Relaxed structures: SiSn

In SiSn, every Sn atom was replaced by Ti, Ge or In. Each began in the structure of SiSn, and the atoms and the lattice relaxed within its symmetry.

SiSn (I-4m2), unstable to distortion according to a learned potential, relaxed in PBE (Quantum ESPRESSO):
{"group": "I-4m2", "cell": {"a": 5.349, "c": 3.059}, "sites": [["Si", "2a", 0, 0, 0], ["Sn", "2c", 0, 0.5, 0.25]]}

SiTi (I-4m2), unstable to distortion according to a learned potential, relaxed in PBE (Quantum ESPRESSO):
{"group": "I-4m2", "cell": {"a": 4.842, "c": 2.728}, "sites": [["Si", "2a", 0, 0, 0], ["Ti", "2c", 0, 0.5, 0.25]]}

SiGe (I-4m2), unstable to distortion according to a learned potential, relaxed in PBE (Quantum ESPRESSO):
{"group": "I-4m2", "cell": {"a": 4.972, "c": 2.794}, "sites": [["Ge", "2c", 0, 0.5, 0.25], ["Si", "2a", 0, 0, 0]]}

SiIn (I-4m2), unstable to distortion according to a learned potential, relaxed in PBE (Quantum ESPRESSO):
{"group": "I-4m2", "cell": {"a": 5.385, "c": 2.957}, "sites": [["In", "2c", 0, 0.5, 0.25], ["Si", "2a", 0, 0, 0]]}

SiTi (I-4m2), held on the lattice of SiSn, relaxed in PBE (Quantum ESPRESSO):
{"group": "I-4m2", "cell": {"a": 5.349, "c": 3.059}, "sites": [["Si", "2a", 0, 0, 0], ["Ti", "2c", 0, 0.5, 0.25]]}
